Crystal record: LuMn3Ni4O12 (Im-3)

The starting structure is that of LuFe4Cu3O12 (Im-3), with Cu replaced by Mn, and Fe replaced by Ni. With the Lu_3 pseudopotential, Lu's bonds to O and F come out up to about 1% shorter than in all-electron runs with the same functional, and volumes up to 4% smaller.

Method
VASP relaxed the atoms and the lattice in PBE+U, with PBE PAW potentials (O, Mn_pv, Ni_pv, Lu_3), a 520 eV cutoff, Gaussian smearing of 0.05 eV, U = 3.9 eV on Mn d, U = 6.2 eV on Ni d and 5×5×5 k-points along the computed cell's own vectors. r2SCAN was run once at that geometry, with no U, from the same starting spins. The spins are collinear and spin–orbit coupling is left out, so no moment has an orbital part. An atom's moment is the part within a sphere round it, so the atoms' moments needn't add up to the cell's. In a test, such moments on V to Ni lay typically 0.2 to 0.4 μB from measured ordered moments. In a test, a search of spin orders like the one below ended with antiparallel spins for three in four known antiferromagnets, and with parallel ones for seven in eight ferromagnets.

Computing times, on virtual CPUs of a shared server
Method | k-points | Work | Runs | Total CPU time
PBE+U (VASP) | 5×5×5 | 1 cell of 20 atoms, relaxed | 10 | 19 h
r2SCAN (VASP) | 5×5×5 | 1 cell of 20 atoms, fixed geometry | 1 | 28 min
A total includes any relaxation, mostly from another method's geometry, and further runs for band edges, spin states, other properties or references, whose cells and meshes can differ.

In a metal, r2SCAN tends to overstate moments. The PBE+U formation energy is against the pure elements, each relaxed by the same method but with no U on Mn or Ni. It includes the fitted corrections of Wang et al. (2021) that the Materials Project uses: −0.687 eV for each O, −1.668 eV for each Mn and −2.541 eV for each Ni. In a test on known compounds, such values lay typically 0.05 eV per atom from measured enthalpies, and over 0.18 in one case of ten. It doesn't show whether the crystal is stable against other compounds.

Structure
The crystal is cubic, Im-3 (No. 204), with a = 7.345 Å. These and the sites are of the conventional cell, and the computed one has 20 atoms.

Element | Site | Position | Spin moment in PBE+U (μB) | Spin moment in r2SCAN (μB)
O | 24g | 0, 0.3023, 0.1746 | −0.14 | −0.01
Mn | 6b | 0, 0, 1/2 | 3.94 | 3.81
Ni | 8c | 1/4, 1/4, 1/4 | 1.39 | 1.04
Lu | 2a | 0, 0, 0 | 0.06 | 0.05

Results
Property | Method and value
Net spin moment of the 20-atom cell | PBE+U gives 16.00 μB, r2SCAN gives 16.00 μB
Formation energy | PBE+U gives −1.708 eV/atom
Volume | PBE+U gives 9.91 Å³ per atom

In PBE+U the state given has parallel spins, and no gap or one of under 0.1 eV. Its spins started with sizes of 5 μB on Mn and 3 μB on Ni. The crystal was first relaxed from a start with parallel spins, and two other patterns of signs were then tried at that geometry. The first state is the one given. The nearest other had antiparallel spins that don't cancel, with a net moment of 8.00 μB for this cell, and lay 67 meV per atom of Mn or Ni above it. An order that wasn't tried may lie lower. The relaxation kept the symmetry of the atoms and their starting spins. Any distortions of under 0.02 Å were then averaged out.